Relaxed structures: HfS2

In a sheet of HfS2, one S atom in 24 was replaced by Cl or I. All runs used one cell of 36 atoms, in which the atoms and the in-plane lattice relaxed.

Cl substituting for S in a sheet of HfS2, 1 in 24, spin-polarized, relaxed in PBE (VASP):
36
Lattice="0 12.5888 0 -10.9022 -6.2944 0 0 0 15.9085" pbc="T T F"
Cl -9.085 -5.245 6.497
S -10.872 -2.108 6.512
S -7.299 -2.108 6.512
S -3.652 -2.108 6.483
S -5.451 1.049 6.454
S -1.793 1.027 6.512
S -9.085 1.069 6.483
S -7.261 4.228 6.512
S -3.616 4.186 6.483
S -5.475 7.322 6.512
S -1.817 7.343 6.454
S -0.007 10.522 6.512
Hf -7.258 0.03 7.927
Hf -3.665 -0.007 7.927
Hf -5.43 3.123 7.927
Hf -3.603 6.288 7.927
Hf -0.01 6.325 7.927
Hf -1.838 9.418 7.927
Hf -5.459 -3.151 7.951
Hf -9.085 -3.024 8.048
Hf -0.107 -0.062 8.048
Hf -1.81 3.143 7.951
Hf -9.085 3.156 7.951
Hf -7.161 6.233 8.048
S -10.885 -4.206 9.4
S -7.285 -4.206 9.4
S -1.857 -1.072 9.439
S -9.085 -1.003 9.439
S -5.455 -1.044 9.392
S -7.262 2.099 9.392
S -3.636 2.092 9.392
S -5.411 5.222 9.439
S -1.813 5.25 9.392
S -9.085 5.265 9.4
S -3.632 8.387 9.392
S -0.006 8.394 9.392

I substituting for S in a sheet of HfS2, 1 in 24, spin-polarized, relaxed in PBE (VASP):
36
Lattice="0 12.6343 0 -10.9416 -6.3172 0 0 0 15.9085" pbc="T T F"
I -9.118 -5.264 5.978
S -7.292 -2.069 6.523
S -3.66 -2.113 6.521
S -1.856 1.036 6.523
S -9.118 1.067 6.521
S -5.471 1.053 6.501
S -7.264 4.191 6.523
S -3.635 4.204 6.521
S -0.002 4.248 6.523
S -5.438 7.354 6.523
S -1.824 7.37 6.501
S -0.031 10.508 6.523
Hf -5.475 -3.161 7.964
Hf -9.118 -3.005 8.007
Hf -0.133 -0.077 8.007
Hf -7.282 0.039 7.971
Hf -3.687 -0.009 7.971
Hf -5.443 3.128 7.971
Hf -9.118 3.163 7.964
Hf -1.819 3.156 7.964
Hf -7.161 6.24 8.007
Hf -3.607 6.308 7.971
Hf -0.012 6.357 7.971
Hf -1.852 9.445 7.971
S -10.894 -4.239 9.34
S -7.342 -4.239 9.34
S -9.118 5.319 9.34
S -5.482 -1.06 9.425
S -7.295 2.119 9.425
S -3.635 2.1 9.425
S -1.812 5.257 9.425
S -3.66 8.417 9.425
S 0.001 8.437 9.425
S -1.855 -1.071 9.452
S -9.118 -1.016 9.452
S -5.439 5.246 9.452
